Relaxed structures from a DFT study of Ta on Ga's site in GaP (F-43m); neutral

They can include metastable forms, forms that only their symmetry keeps from distorting, and reference structures, such as a clean host or a free molecule. Many lattices were held, and may come from another functional.

A supercell with the defect (31 Ga, 32 P and 1 Ta atoms, net moment 2 μB), relaxed in r2SCAN:
64
Lattice="0 10.9335 0 -10.9335 0 0 0 0 10.9335" pbc="T T T"
Ga -5.467 -0.001 0
Ga -2.752 2.751 0.002
Ga -5.466 5.466 0
Ga 0 5.466 0
Ga -8.181 8.18 0.002
Ta 0 10.932 0
P -9.535 1.397 1.398
P -4.102 1.366 1.367
P -6.825 4.108 1.371
P -1.367 4.102 1.367
P -9.566 6.83 1.368
P -4.109 6.824 1.371
P -1.398 9.534 1.399
P -6.831 9.565 1.368
Ga -5.464 2.733 2.734
Ga -8.2 5.468 2.734
Ga -2.733 5.464 2.733
Ga -5.468 8.199 2.733
Ga -2.752 0.001 2.752
Ga -0.002 2.751 2.752
Ga -10.931 8.18 2.753
Ga -8.181 10.931 2.752
P -6.824 1.37 4.109
P -1.367 1.366 4.103
P -9.563 4.108 4.109
P -4.1 4.099 4.1
P -6.833 6.832 4.1
P -1.37 6.824 4.109
P -9.566 9.565 4.103
P -4.108 9.562 4.109
Ga -5.466 -0.001 5.467
Ga 0 -0.001 5.467
Ga -8.2 2.733 5.469
Ga -2.733 2.733 5.465
Ga -5.467 5.466 5.467
Ga 0 5.466 5.467
Ga -8.2 8.199 5.465
Ga -2.733 8.199 5.469
P -9.566 1.366 6.831
P -4.109 1.37 6.825
P -6.833 4.099 6.833
P -1.37 4.108 6.825
P -9.563 6.824 6.825
P -4.1 6.832 6.833
P -6.825 9.562 6.825
P -1.367 9.565 6.831
Ga -8.181 0.001 8.181
Ga -5.469 2.733 8.2
Ga -10.931 2.751 8.181
Ga -8.2 5.464 8.2
Ga -2.733 5.468 8.2
Ga -5.464 8.199 8.2
Ga -0.002 8.18 8.181
Ga -2.752 10.931 8.181
P -1.398 1.397 9.535
P -9.534 9.533 9.535
P -6.831 1.366 9.566
P -9.566 4.102 9.566
P -4.108 4.108 9.563
P -6.824 6.824 9.563
P -1.367 6.83 9.566
P -4.102 9.565 9.566
Ga -8.181 2.751 10.931
Ga -2.752 8.18 10.931

A supercell with the defect (107 Ga, 108 P and 1 Ta atoms, net moment 2 μB), relaxed in r2SCAN:
216
Lattice="0 16.4002 0 -16.4002 0 0 0 0 16.4002" pbc="T T T"
Ga -10.932 0 0
Ga -5.468 0 0
Ta 0.001 0.001 -0.001
Ga -8.2 2.735 0
Ga -2.754 2.754 0.002
Ga -10.925 5.475 -0.001
Ga -5.474 5.474 0.001
Ga 0 5.468 0
Ga -13.666 8.2 0
Ga -8.2 8.2 0
Ga -2.735 8.2 0
Ga -10.926 10.926 0.001
Ga -5.475 10.926 -0.001
Ga 0 10.932 0
Ga -13.646 13.646 0.002
Ga -8.2 13.666 0
P -15 1.4 1.399
P -9.566 1.367 1.367
P -4.104 1.368 1.368
P -12.286 4.114 1.37
P -6.835 4.102 1.368
P -1.368 4.104 1.368
P -15.033 6.834 1.367
P -9.563 6.837 1.368
P -4.102 6.835 1.368
P -12.299 9.565 1.368
P -6.837 9.563 1.368
P -1.367 9.566 1.367
P -15.032 12.296 1.368
P -9.565 12.299 1.368
P -4.113 12.287 1.37
P -12.296 15.032 1.368
P -6.834 15.033 1.367
P -1.399 15.001 1.399
Ga -8.2 0 2.735
Ga -10.929 2.734 2.735
Ga -5.469 2.734 2.734
Ga -13.666 5.471 2.735
Ga -8.2 5.468 2.734
Ga -2.734 5.468 2.734
Ga -10.932 8.2 2.734
Ga -5.468 8.2 2.734
Ga 0 8.2 2.735
Ga -13.666 10.931 2.734
Ga -8.2 10.932 2.734
Ga -2.735 10.929 2.735
Ga -10.932 13.666 2.734
Ga -5.471 13.666 2.735
Ga -2.755 0.002 2.755
Ga -0.002 2.754 2.754
Ga -16.398 13.645 2.755
Ga -13.646 16.398 2.754
P -12.287 1.37 4.114
P -6.835 1.367 4.102
P -1.368 1.368 4.104
P -15.03 4.113 4.113
P -9.566 4.102 4.102
P -4.1 4.1 4.1
P -12.299 6.835 4.102
P -6.834 6.833 4.101
P -1.368 6.835 4.102
P -15.033 9.565 4.102
P -9.567 9.567 4.101
P -4.102 9.565 4.102
P -12.3 12.3 4.1
P -6.835 12.299 4.102
P -1.37 12.287 4.113
P -15.032 15.032 4.104
P -9.565 15.033 4.102
P -4.113 15.03 4.113
Ga -10.926 -0.001 5.474
Ga -5.475 0.001 5.475
Ga 0 0 5.468
Ga -13.666 2.734 5.471
Ga -8.2 2.735 5.468
Ga -2.734 2.734 5.469
Ga -10.933 5.467 5.467
Ga -5.467 5.467 5.467
Ga -0.001 5.474 5.474
Ga -13.666 8.201 5.468
Ga -8.2 8.2 5.467
Ga -2.734 8.2 5.468
Ga -10.933 10.933 5.467
Ga -5.467 10.933 5.467
Ga 0.001 10.926 5.475
Ga -13.666 13.666 5.469
Ga -8.2 13.666 5.468
Ga -2.735 13.666 5.471
P -15.034 1.367 6.834
P -9.563 1.368 6.837
P -4.101 1.367 6.835
P -12.299 4.102 6.835
P -6.833 4.101 6.833
P -1.368 4.102 6.835
P -15.032 6.837 6.837
P -9.566 6.834 6.834
P -4.101 6.833 6.834
P -12.299 9.567 6.833
P -6.834 9.566 6.834
P -1.368 9.563 6.837
P -15.033 12.299 6.835
P -9.567 12.299 6.834
P -4.102 12.299 6.835
P -12.299 15.033 6.835
P -6.837 15.032 6.837
P -1.367 15.033 6.834
Ga -13.666 0 8.2
Ga -8.2 0 8.2
Ga -2.735 0 8.2
Ga -10.933 2.735 8.201
Ga -5.468 2.735 8.2
Ga 0 2.735 8.2
Ga -13.666 5.468 8.201
Ga -8.2 5.467 8.2
Ga -2.734 5.468 8.2
Ga -10.933 8.2 8.2
Ga -5.467 8.2 8.2
Ga 0 8.2 8.2
Ga -13.666 10.933 8.2
Ga -8.2 10.933 8.2
Ga -2.734 10.932 8.2
Ga -10.932 13.666 8.2
Ga -5.468 13.666 8.2
Ga 0 13.666 8.2
P -12.299 1.367 9.565
P -6.837 1.368 9.563
P -1.367 1.367 9.566
P -15.033 4.102 9.565
P -9.567 4.101 9.567
P -4.102 4.102 9.566
P -12.299 6.833 9.567
P -6.834 6.834 9.566
P -1.368 6.837 9.563
P -15.032 9.564 9.563
P -9.566 9.566 9.566
P -4.101 9.567 9.567
P -12.299 12.299 9.566
P -6.834 12.299 9.567
P -1.368 12.299 9.565
P -15.033 15.033 9.566
P -9.563 15.032 9.563
P -4.102 15.033 9.565
Ga -10.925 0.001 10.925
Ga -5.474 -0.001 10.926
Ga 0 0 10.932
Ga -13.666 2.734 10.931
Ga -8.201 2.735 10.933
Ga -2.735 2.734 10.93
Ga -10.933 5.467 10.933
Ga -5.467 5.467 10.933
Ga 0.001 5.475 10.925
Ga -13.666 8.2 10.933
Ga -8.2 8.2 10.933
Ga -2.734 8.2 10.932
Ga -10.933 10.933 10.933
Ga -5.467 10.933 10.933
Ga -0.001 10.926 10.926
Ga -13.666 13.666 10.93
Ga -8.2 13.666 10.932
Ga -2.734 13.666 10.932
P -15.032 1.368 12.296
P -9.565 1.367 12.299
P -4.114 1.37 12.287
P -12.3 4.1 12.3
P -6.835 4.102 12.299
P -1.37 4.114 12.287
P -15.033 6.835 12.299
P -9.567 6.833 12.299
P -4.102 6.835 12.299
P -12.299 9.565 12.299
P -6.833 9.567 12.299
P -1.368 9.565 12.299
P -15.03 12.287 12.287
P -9.566 12.299 12.299
P -4.1 12.3 12.3
P -12.286 15.03 12.286
P -6.835 15.033 12.299
P -1.368 15.032 12.296
Ga -13.645 0.002 13.645
Ga -16.398 2.755 13.645
Ga -0.002 13.646 13.646
Ga -2.754 16.398 13.646
Ga -8.2 0 13.666
Ga -10.931 2.734 13.666
Ga -5.471 2.734 13.666
Ga -13.666 5.469 13.666
Ga -8.201 5.468 13.666
Ga -2.735 5.471 13.666
Ga -10.933 8.2 13.666
Ga -5.468 8.201 13.666
Ga 0 8.2 13.666
Ga -13.666 10.929 13.666
Ga -8.2 10.933 13.666
Ga -2.734 10.931 13.666
Ga -10.93 13.666 13.666
Ga -5.469 13.666 13.666
P -12.296 1.368 15.032
P -6.834 1.367 15.033
P -1.399 1.4 15
P -15.032 4.104 15.032
P -9.565 4.102 15.033
P -4.114 4.113 15.03
P -12.299 6.835 15.033
P -6.837 6.837 15.032
P -1.367 6.834 15.033
P -15.034 9.566 15.034
P -9.563 9.564 15.032
P -4.102 9.565 15.033
P -12.287 12.287 15.03
P -6.835 12.299 15.033
P -1.368 12.296 15.032
P -15 15.001 15
P -9.566 15.033 15.033
P -4.104 15.032 15.032
Ga -13.645 2.755 16.399
Ga -2.755 13.645 16.398

A supercell with the defect (31 Ga, 32 P and 1 Ta atoms, net moment 2 μB), relaxed in HSE06 with r2SCAN's correction to the forces for the k-mesh:
64
Lattice="0 10.9251 0 -10.9251 0 0 0 0 10.9251" pbc="T T T"
Ga -5.463 0 0.001
Ga -2.75 2.749 0.003
Ga -5.463 5.462 0.001
Ga -0.001 5.462 0.001
Ga -8.175 8.174 0.003
Ta -0.002 10.923 0.002
P -9.525 1.4 1.398
P -4.099 1.367 1.366
P -6.819 4.106 1.369
P -1.366 4.1 1.366
P -9.558 6.826 1.366
P -4.105 6.82 1.369
P -1.4 9.524 1.4
P -6.825 9.559 1.366
Ga -5.461 2.731 2.732
Ga -8.194 5.464 2.732
Ga -2.732 5.46 2.732
Ga -5.465 8.193 2.732
Ga -2.751 0.002 2.751
Ga -0.003 2.749 2.75
Ga -10.923 8.174 2.751
Ga -8.176 10.923 2.751
P -6.819 1.37 4.105
P -1.366 1.367 4.099
P -9.555 4.106 4.105
P -4.097 4.098 4.097
P -6.827 6.828 4.097
P -1.369 6.82 4.105
P -9.558 9.559 4.099
P -4.105 9.556 4.105
Ga -5.463 -0.001 5.463
Ga -0.001 0 5.463
Ga -8.194 2.731 5.465
Ga -2.732 2.731 5.461
Ga -5.463 5.462 5.463
Ga -0.001 5.462 5.463
Ga -8.194 8.193 5.461
Ga -2.732 8.193 5.465
P -9.558 1.367 6.825
P -4.105 1.37 6.819
P -6.828 4.098 6.828
P -1.369 4.106 6.819
P -9.555 6.82 6.819
P -4.097 6.828 6.827
P -6.819 9.556 6.819
P -1.366 9.559 6.825
Ga -8.175 0.002 8.175
Ga -10.923 2.75 8.175
Ga -5.465 2.731 8.194
Ga -8.194 5.46 8.194
Ga -2.732 5.464 8.194
Ga -5.461 8.193 8.194
Ga -0.003 8.174 8.175
Ga -2.751 10.923 8.176
P -1.398 1.4 9.525
P -9.524 9.526 9.524
P -6.825 1.367 9.558
P -9.558 4.1 9.558
P -4.105 4.106 9.555
P -6.819 6.82 9.555
P -1.366 6.826 9.558
P -4.099 9.559 9.558
Ga -8.175 2.75 10.923
Ga -2.751 8.174 10.923

A supercell with the defect (31 Ga, 32 P and 1 Ta atoms, net moment 2 μB), relaxed in PBEsol with r2SCAN's correction to the forces for the k-mesh:
64
Lattice="0 10.9486 0 -10.9486 0 0 0 0 10.9486" pbc="T T T"
Ga -5.474 0 0
Ga -2.752 2.753 0.004
Ga -5.476 5.473 0.001
Ga 0 5.474 0
Ga -8.195 8.197 0.004
Ta -0.005 10.943 0.005
P -9.561 1.387 1.384
P -4.108 1.371 1.368
P -6.836 4.113 1.374
P -1.367 4.11 1.367
P -9.578 6.841 1.368
P -4.113 6.836 1.373
P -6.839 9.581 1.368
P -1.391 9.557 1.391
Ga -5.473 2.735 2.738
Ga -8.213 5.476 2.738
Ga -2.737 5.471 2.737
Ga -5.478 8.211 2.737
Ga -2.756 0.006 2.756
Ga -0.004 2.753 2.752
Ga -10.942 8.192 2.757
Ga -8.195 10.945 2.752
P -6.835 1.372 4.113
P -1.368 1.371 4.108
P -9.576 4.113 4.113
P -4.105 4.106 4.105
P -6.842 6.843 4.105
P -1.373 6.836 4.113
P -9.578 9.581 4.108
P -4.113 9.576 4.113
Ga -5.476 -0.001 5.476
Ga 0 0 5.474
Ga -8.212 2.737 5.477
Ga -2.738 2.735 5.473
Ga -5.475 5.474 5.475
Ga -0.001 5.473 5.476
Ga -8.213 8.21 5.473
Ga -2.737 8.211 5.478
P -9.579 1.37 6.839
P -4.113 1.372 6.835
P -6.842 4.107 6.842
P -1.374 4.113 6.836
P -9.576 6.836 6.835
P -4.105 6.843 6.842
P -6.836 9.575 6.836
P -1.368 9.581 6.839
Ga -8.195 0.004 8.195
Ga -5.477 2.737 8.212
Ga -10.945 2.754 8.195
Ga -8.212 5.472 8.212
Ga -2.738 5.476 8.213
Ga -5.473 8.21 8.213
Ga -0.004 8.197 8.195
Ga -2.752 10.945 8.195
P -6.839 1.37 9.579
P -1.384 1.387 9.561
P -9.579 4.11 9.579
P -4.113 4.113 9.576
P -6.835 6.836 9.576
P -1.368 6.841 9.578
P -9.561 9.564 9.561
P -4.108 9.581 9.578
Ga -8.195 2.754 10.945
Ga -2.756 8.192 10.942
